Relaxed structures: SrIn2

A uniaxial stress strained SrIn2 along [1-100]. Positive strain is tensile. The atoms and the rest of the lattice relaxed, so that the only stress is the imposed one.

SrIn2 (P63/mmc), relaxed in PBE (VASP):
{"group": "P6_3/mmc", "cell": {"a": 5.098, "c": 8.147}, "sites": [["In", "4f", "1/3", "2/3", 0.5457], ["Sr", "2b", 0, 0, 0.25]]}

SrIn2 (P63/mmc), -2% uniaxial strain along [1-100], relaxed in PBE (VASP):
{"group": "Cmcm", "cell": {"a": 5.133, "b": 8.655, "c": 8.185}, "sites": [["In", "8f", 0, 0.3329, 0.5457], ["Sr", "4c", 0, 0.0035, 0.25]]}

SrIn2 (P63/mmc), -1% uniaxial strain along [1-100], relaxed in PBE (VASP):
{"group": "Cmcm", "cell": {"a": 5.115, "b": 8.743, "c": 8.163}, "sites": [["In", "8f", 0, 0.3331, 0.5456], ["Sr", "4c", 0, 0.0017, 0.25]]}

SrIn2 (P63/mmc), +1% uniaxial strain along [1-100], relaxed in PBE (VASP):
{"group": "Cmcm", "cell": {"a": 5.082, "b": 8.92, "c": 8.129}, "sites": [["In", "8f", 0, 0.3334, 0.5458], ["Sr", "4c", 0, 0.0016, 0.75]]}

SrIn2 (P63/mmc), +2% uniaxial strain along [1-100], relaxed in PBE (VASP):
{"group": "Cmcm", "cell": {"a": 5.066, "b": 9.008, "c": 8.117}, "sites": [["In", "8f", 0, 0.3335, 0.5459], ["Sr", "4c", 0, 0.0032, 0.75]]}

SrIn2 (P63/mmc), +2% uniaxial strain along [1-100], other dimensions held, relaxed in PBE (VASP):
{"group": "Cmcm", "cell": {"a": 5.099, "b": 9.008, "c": 8.144}, "sites": [["In", "8f", 0, 0.3335, 0.046], ["Sr", "4c", 0, 0.0024, 0.25]]}
